Relaxed structures: GaAlN2

In GaAlN2, a fraction x of the Ga atoms was replaced by In. Every composition used one cell of 8 atoms with 2 of these sites, and the atoms and the lattice relaxed.

GaAlN2 (Pmn21), relaxed in PBE (VASP):
{"group": "Pmn2_1", "cell": {"a": 3.172, "b": 5.495, "c": 5.136}, "sites": [["Al", "2a", 0, 0.081, 0.9977], ["Ga", "2a", 0, 0.4141, 0.4987], ["N", "2a", 0, 0.0742, 0.3715], ["N", "2a", 0, 0.4085, 0.8821]]}

InAlN2 (Pmn21), relaxed in PBE (VASP):
{"group": "Pmn2_1", "cell": {"a": 3.323, "b": 5.899, "c": 5.337}, "sites": [["Al", "2a", 0, 0.0799, 0.9954], ["In", "2a", 0, 0.4013, 0.4949], ["N", "2a", 0, 0.0498, 0.359], ["N", "2a", 0, 0.3868, 0.9007]]}
